Relaxed structures: BaMn2Bi2

Hydrostatic pressure was applied to BaMn2Bi2. The atoms and the lattice relaxed at each pressure.

BaMn2Bi2 (I4/mmm), spin-polarized, relaxed in r2SCAN (our DFT code):
{"group": "I4/mmm", "cell": {"a": 4.51, "c": 14.747}, "sites": [["Ba", "2a", 0, 0, 0], ["Bi", "4e", 0, 0, 0.367], ["Mn", "4d", 0, 0.5, 0.25]]}

BaMn2Bi2 (I4/mmm), spin-polarized, relaxed in BEEF-vdW (VASP):
{"group": "I4/mmm", "cell": {"a": 4.529, "c": 14.796}, "sites": [["Ba", "2a", 0, 0, 0], ["Bi", "4e", 0, 0, 0.3677], ["Mn", "4d", 0, 0.5, 0.25]]}

BaMn2Bi2 (I4/mmm), spin-polarized, relaxed in optB88-vdW (VASP):
{"group": "I4/mmm", "cell": {"a": 4.444, "c": 14.466}, "sites": [["Ba", "2a", 0, 0, 0], ["Bi", "4e", 0, 0, 0.3667], ["Mn", "4d", 0, 0.5, 0.25]]}

BaMn2Bi2 (I4/mmm), spin-polarized, relaxed in r2SCAN+rVV10 (our DFT code):
{"group": "I4/mmm", "cell": {"a": 4.478, "c": 14.615}, "sites": [["Ba", "2a", 0, 0, 0], ["Bi", "4e", 0, 0, 0.3679], ["Mn", "4d", 0, 0.5, 0.25]]}

BaMn2Bi2 (I4/mmm), spin-polarized, relaxed in HSE06 (our DFT code):
{"group": "I4/mmm", "cell": {"a": 4.554, "c": 14.82}, "sites": [["Ba", "2a", 0, 0, 0], ["Bi", "4e", 0, 0, 0.3693], ["Mn", "4d", 0, 0.5, 0.25]]}

BaMn2Bi2 (I4/mmm), spin-polarized, relaxed in HISS (our DFT code):
{"group": "I4/mmm", "cell": {"a": 4.568, "c": 14.92}, "sites": [["Ba", "2a", 0, 0, 0], ["Bi", "4e", 0, 0, 0.3693], ["Mn", "4d", 0, 0.5, 0.25]]}

BaMn2Bi2 (I4/mmm), at 0.5 GPa, spin-polarized, relaxed in r2SCAN (our DFT code):
{"group": "I4/mmm", "cell": {"a": 4.492, "c": 14.675}, "sites": [["Ba", "2a", 0, 0, 0], ["Bi", "4e", 0, 0, 0.3675], ["Mn", "4d", 0, 0.5, 0.25]]}

BaMn2Bi2 (I4/mmm), at 0.5 GPa, spin-polarized, relaxed in PBEsol (our DFT code):
{"group": "I4/mmm", "cell": {"a": 4.37, "c": 14.108}, "sites": [["Ba", "2a", 0, 0, 0], ["Bi", "4e", 0, 0, 0.3675], ["Mn", "4d", 0, 0.5, 0.25]]}

BaMn2Bi2 (I4/mmm), at 0.5 GPa, spin-polarized, relaxed in BEEF-vdW (VASP):
{"group": "I4/mmm", "cell": {"a": 4.509, "c": 14.707}, "sites": [["Ba", "2a", 0, 0, 0], ["Bi", "4e", 0, 0, 0.3681], ["Mn", "4d", 0, 0.5, 0.25]]}

BaMn2Bi2 (I4/mmm), at 0.5 GPa, spin-polarized, relaxed in r2SCAN+rVV10 (our DFT code):
{"group": "I4/mmm", "cell": {"a": 4.461, "c": 14.548}, "sites": [["Ba", "2a", 0, 0, 0], ["Bi", "4e", 0, 0, 0.3683], ["Mn", "4d", 0, 0.5, 0.25]]}

BaMn2Bi2 (I4/mmm), at 0.5 GPa, spin-polarized, relaxed in HSE06 (our DFT code):
{"group": "I4/mmm", "cell": {"a": 4.534, "c": 14.75}, "sites": [["Ba", "2a", 0, 0, 0], ["Bi", "4e", 0, 0, 0.3698], ["Mn", "4d", 0, 0.5, 0.25]]}

BaMn2Bi2 (I4/mmm), at 0.5 GPa, spin-polarized, relaxed in HISS (our DFT code):
{"group": "I4/mmm", "cell": {"a": 4.548, "c": 14.85}, "sites": [["Ba", "2a", 0, 0, 0], ["Bi", "4e", 0, 0, 0.3698], ["Mn", "4d", 0, 0.5, 0.25]]}

BaMn2Bi2 (I4/mmm), at 1 GPa, spin-polarized, relaxed in r2SCAN (our DFT code):
{"group": "I4/mmm", "cell": {"a": 4.474, "c": 14.608}, "sites": [["Ba", "2a", 0, 0, 0], ["Bi", "4e", 0, 0, 0.3679], ["Mn", "4d", 0, 0.5, 0.25]]}

BaMn2Bi2 (I4/mmm), at 1 GPa, spin-polarized, relaxed in PBEsol (our DFT code):
{"group": "I4/mmm", "cell": {"a": 4.355, "c": 14.045}, "sites": [["Ba", "2a", 0, 0, 0], ["Bi", "4e", 0, 0, 0.3679], ["Mn", "4d", 0, 0.5, 0.25]]}

BaMn2Bi2 (I4/mmm), at 1 GPa, spin-polarized, relaxed in BEEF-vdW (VASP):
{"group": "I4/mmm", "cell": {"a": 4.489, "c": 14.625}, "sites": [["Ba", "2a", 0, 0, 0], ["Bi", "4e", 0, 0, 0.3686], ["Mn", "4d", 0, 0.5, 0.25]]}

BaMn2Bi2 (I4/mmm), at 1 GPa, spin-polarized, relaxed in r2SCAN+rVV10 (our DFT code):
{"group": "I4/mmm", "cell": {"a": 4.445, "c": 14.485}, "sites": [["Ba", "2a", 0, 0, 0], ["Bi", "4e", 0, 0, 0.3687], ["Mn", "4d", 0, 0.5, 0.25]]}

BaMn2Bi2 (I4/mmm), at 1 GPa, spin-polarized, relaxed in HSE06 (our DFT code):
{"group": "I4/mmm", "cell": {"a": 4.516, "c": 14.681}, "sites": [["Ba", "2a", 0, 0, 0], ["Bi", "4e", 0, 0, 0.3703], ["Mn", "4d", 0, 0.5, 0.25]]}

BaMn2Bi2 (I4/mmm), at 1 GPa, spin-polarized, relaxed in HISS (our DFT code):
{"group": "I4/mmm", "cell": {"a": 4.53, "c": 14.783}, "sites": [["Ba", "2a", 0, 0, 0], ["Bi", "4e", 0, 0, 0.3702], ["Mn", "4d", 0, 0.5, 0.25]]}

BaMn2Bi2 (I4/mmm), at 1.5 GPa, spin-polarized, relaxed in r2SCAN (our DFT code):
{"group": "I4/mmm", "cell": {"a": 4.458, "c": 14.544}, "sites": [["Ba", "2a", 0, 0, 0], ["Bi", "4e", 0, 0, 0.3683], ["Mn", "4d", 0, 0.5, 0.25]]}

BaMn2Bi2 (I4/mmm), at 1.5 GPa, spin-polarized, relaxed in PBEsol (our DFT code):
{"group": "I4/mmm", "cell": {"a": 4.341, "c": 13.983}, "sites": [["Ba", "2a", 0, 0, 0], ["Bi", "4e", 0, 0, 0.3682], ["Mn", "4d", 0, 0.5, 0.25]]}

BaMn2Bi2 (I4/mmm), at 1.5 GPa, spin-polarized, relaxed in BEEF-vdW (VASP):
{"group": "I4/mmm", "cell": {"a": 4.47, "c": 14.549}, "sites": [["Ba", "2a", 0, 0, 0], ["Bi", "4e", 0, 0, 0.3689], ["Mn", "4d", 0, 0.5, 0.25]]}

BaMn2Bi2 (I4/mmm), at 1.5 GPa, spin-polarized, relaxed in r2SCAN+rVV10 (our DFT code):
{"group": "I4/mmm", "cell": {"a": 4.429, "c": 14.425}, "sites": [["Ba", "2a", 0, 0, 0], ["Bi", "4e", 0, 0, 0.369], ["Mn", "4d", 0, 0.5, 0.25]]}

BaMn2Bi2 (I4/mmm), at 1.5 GPa, spin-polarized, relaxed in HSE06 (our DFT code):
{"group": "I4/mmm", "cell": {"a": 4.499, "c": 14.617}, "sites": [["Ba", "2a", 0, 0, 0], ["Bi", "4e", 0, 0, 0.3706], ["Mn", "4d", 0, 0.5, 0.25]]}

BaMn2Bi2 (I4/mmm), at 1.5 GPa, spin-polarized, relaxed in HISS (our DFT code):
{"group": "I4/mmm", "cell": {"a": 4.512, "c": 14.72}, "sites": [["Ba", "2a", 0, 0, 0], ["Bi", "4e", 0, 0, 0.3706], ["Mn", "4d", 0, 0.5, 0.25]]}

BaMn2Bi2 (I4/mmm), at 2 GPa, spin-polarized, relaxed in r2SCAN (our DFT code):
{"group": "I4/mmm", "cell": {"a": 4.442, "c": 14.483}, "sites": [["Ba", "2a", 0, 0, 0], ["Bi", "4e", 0, 0, 0.3686], ["Mn", "4d", 0, 0.5, 0.25]]}

BaMn2Bi2 (I4/mmm), at 2 GPa, spin-polarized, relaxed in PBEsol (our DFT code):
{"group": "I4/mmm", "cell": {"a": 4.328, "c": 13.925}, "sites": [["Ba", "2a", 0, 0, 0], ["Bi", "4e", 0, 0, 0.3685], ["Mn", "4d", 0, 0.5, 0.25]]}

BaMn2Bi2 (I4/mmm), at 2 GPa, spin-polarized, relaxed in BEEF-vdW (VASP):
{"group": "I4/mmm", "cell": {"a": 4.453, "c": 14.477}, "sites": [["Ba", "2a", 0, 0, 0], ["Bi", "4e", 0, 0, 0.3693], ["Mn", "4d", 0, 0.5, 0.25]]}

BaMn2Bi2 (I4/mmm), at 2 GPa, spin-polarized, relaxed in optB88-vdW (VASP):
{"group": "I4/mmm", "cell": {"a": 4.379, "c": 14.21}, "sites": [["Ba", "2a", 0, 0, 0], ["Bi", "4e", 0, 0, 0.3681], ["Mn", "4d", 0, 0.5, 0.25]]}

BaMn2Bi2 (I4/mmm), at 2 GPa, spin-polarized, relaxed in r2SCAN+rVV10 (our DFT code):
{"group": "I4/mmm", "cell": {"a": 4.414, "c": 14.369}, "sites": [["Ba", "2a", 0, 0, 0], ["Bi", "4e", 0, 0, 0.3693], ["Mn", "4d", 0, 0.5, 0.25]]}

BaMn2Bi2 (I4/mmm), at 2 GPa, spin-polarized, relaxed in HSE06 (our DFT code):
{"group": "I4/mmm", "cell": {"a": 4.482, "c": 14.557}, "sites": [["Ba", "2a", 0, 0, 0], ["Bi", "4e", 0, 0, 0.371], ["Mn", "4d", 0, 0.5, 0.25]]}

BaMn2Bi2 (I4/mmm), at 2 GPa, spin-polarized, relaxed in HISS (our DFT code):
{"group": "I4/mmm", "cell": {"a": 4.496, "c": 14.661}, "sites": [["Ba", "2a", 0, 0, 0], ["Bi", "4e", 0, 0, 0.371], ["Mn", "4d", 0, 0.5, 0.25]]}
